Relaxed structures: GeSb2Se2Te2

Sheets with different numbers of (0001) layers were taken from layered GeSb2Se2Te2, stacked as in the bulk. Each sheet stands free in vacuum, and its atoms and in-plane lattice relaxed.

A sheet of GeSb2Se2Te2 (R3m), 1 layer, relaxed in rev-vdW-DF2 (Quantum ESPRESSO):
7
Lattice="4.1228 0 0 -2.0614 3.5704 0 0 0 23.7012" pbc="T T F"
Se 0 0 6.468
Ge 2.061 1.19 7.667
Te 0 2.38 9.939
Sb 0 0 11.741
Se 2.061 1.19 13.608
Sb 0 2.38 15.452
Te 0 0 17.242
